Relaxed structures: CeNi9Si2

In CeNi9Si2, one Ni atom in 18 (12-fold site) was replaced by Co or Pt. All runs used one cell of 24 atoms, in which the atoms and the lattice relaxed.

CeNi9Si2 (I41/amd), relaxed in HSE06:
{"group": "I4_1/amd", "origin": 2, "cell": {"a": 9.718, "c": 6.068}, "sites": [["Ce", "4b", 0, 0.25, 0.375], ["Ni", "4a", 0, 0.25, 0.875], ["Ni", "32i", 0.1238, 0.0494, 0.6858], ["Si", "8c", 0, 0, 0]]}

Co substituting for Ni (12-fold site) in CeNi9Si2 (I41/amd), 1 in 18, relaxed in r2SCAN:
{"group": "I-4m2", "cell": {"a": 9.704, "c": 6.111}, "sites": [["Ce", "2a", 0, 0, 0], ["Ce", "2c", 0, 0.5, 0.25], ["Co", "2b", 0, 0, 0.5], ["Ni", "2d", 0, 0.5, 0.75], ["Ni", "16j", 0.1242, 0.2031, 0.3107], ["Ni", "16j", 0.1243, 0.2982, 0.9382], ["Si", "8i", 0, 0.247, 0.6254]]}

Co substituting for Ni (12-fold site) in CeNi9Si2 (I41/amd), 1 in 18, relaxed in PBEsol:
{"group": "I-4m2", "cell": {"a": 9.669, "c": 6.095}, "sites": [["Ce", "2a", 0, 0, 0], ["Ce", "2c", 0, 0.5, 0.25], ["Co", "2b", 0, 0, 0.5], ["Ni", "2d", 0, 0.5, 0.75], ["Ni", "16j", 0.1239, 0.2034, 0.3098], ["Ni", "16j", 0.124, 0.298, 0.9392], ["Si", "8i", 0, 0.247, 0.6254]]}

Co substituting for Ni (12-fold site) in CeNi9Si2 (I41/amd), 1 in 18, relaxed in HSE06:
{"group": "I-4m2", "cell": {"a": 9.724, "c": 6.038}, "sites": [["Ce", "2a", 0, 0, 0], ["Ce", "2c", 0, 0.5, 0.25], ["Co", "2b", 0, 0, 0.5], ["Ni", "2d", 0, 0.5, 0.75], ["Ni", "16j", 0.1238, 0.301, 0.939], ["Ni", "16j", 0.1238, 0.2009, 0.3093], ["Si", "8i", 0, 0.2457, 0.6254]]}

Pt substituting for Ni (12-fold site) in CeNi9Si2 (I41/amd), 1 in 18, relaxed in r2SCAN:
{"group": "I-4m2", "cell": {"a": 9.761, "c": 6.162}, "sites": [["Ce", "2a", 0, 0, 0], ["Ce", "2c", 0, 0.5, 0.25], ["Ni", "2d", 0, 0.5, 0.75], ["Ni", "16j", 0.1238, 0.2963, 0.9371], ["Ni", "16j", 0.1255, 0.2066, 0.3109], ["Pt", "2b", 0, 0, 0.5], ["Si", "8i", 0, 0.2553, 0.6247]]}

Pt substituting for Ni (12-fold site) in CeNi9Si2 (I41/amd), 1 in 18, relaxed in PBEsol:
{"group": "I-4m2", "cell": {"a": 9.725, "c": 6.145}, "sites": [["Ce", "2a", 0, 0, 0], ["Ce", "2c", 0, 0.5, 0.25], ["Ni", "2d", 0, 0.5, 0.75], ["Ni", "16j", 0.1235, 0.2962, 0.9382], ["Ni", "16j", 0.1251, 0.2065, 0.3099], ["Pt", "2b", 0, 0, 0.5], ["Si", "8i", 0, 0.2553, 0.6248]]}

Pt substituting for Ni (12-fold site) in CeNi9Si2 (I41/amd), 1 in 18, relaxed in HSE06:
{"group": "I-4m2", "cell": {"a": 9.771, "c": 6.106}, "sites": [["Ce", "2a", 0, 0, 0], ["Ce", "2c", 0, 0.5, 0.25], ["Ni", "2d", 0, 0.5, 0.75], ["Ni", "16j", 0.1233, 0.2985, 0.9374], ["Ni", "16j", 0.1249, 0.205, 0.31], ["Pt", "2b", 0, 0, 0.5], ["Si", "8i", 0, 0.255, 0.6248]]}
